Computed properties of MgCo3O4 (C2/m)

The starting structure is that of CoO (Fm-3m), with 1/4 of the Co replaced by Mg in one ordered arrangement.

The geometry is from PBEsol (Quantum ESPRESSO, 40 Ry cutoff) under symmetry constraints. Values from the machine-learned potential PET-OMat-S follow a separate relaxation.

Computing times, on virtual CPUs of a shared server
Method | k-points | One run
PBEsol (Quantum ESPRESSO) | 13×13×7 | 4.9 min on 16 CPUs
PET-OMat-S | n/a | under 1 s on 1 CPU
One run is the wall time to compute the 8-atom cell from scratch, at fixed geometry with those k-points, plus any analysis of its bands, orbitals and charges, which differs between methods.

The density of states is a broadened average over interpolated bands, and can be 20% or more from the value at the Fermi level itself. PBEsol often misses the gap of magnetic compounds like this one. Bulk MgCo3O4 was computed with parallel spins. At its relaxed geometry under PBEsol, one antiparallel start ends about 120 meV per magnetic atom lower, so the moment, gap and stability given are not the ground state's.

data_MgCo3O4
_symmetry_space_group_name_H-M 'C2/m'
_symmetry_Int_Tables_number 12
_cell_length_a 9.773
_cell_length_b 2.892
_cell_length_c 5.316
_cell_angle_alpha 90
_cell_angle_beta 102.87
_cell_angle_gamma 90
loop_
_atom_site_label
_atom_site_fract_x
_atom_site_fract_y
_atom_site_fract_z
O1 0.1263 0 0.3631
O2 0.3773 0 0.1165
Mg1 0 0 0
Co1 0 0.5 0.5
Co2 0.2298 0 0.7341

Property | Method and value
Formation energy (eV/atom) | PBEsol gives −1.128
Spin moment per atom (μB) | PBEsol gives 1.12
Volume per atom (Å³) | PBEsol gives 9.16, PET-OMat-S gives 9.81
Bulk modulus (GPa) | PET-OMat-S gives 153
Density of states at E_F (states/eV per atom) | PBEsol gives 0.72

It has no band gap in PBEsol, and the states at the Fermi level are mainly Co d.

At 0 K, PET-OMat-S finds no imaginary vibration in a supercell of 64 atoms.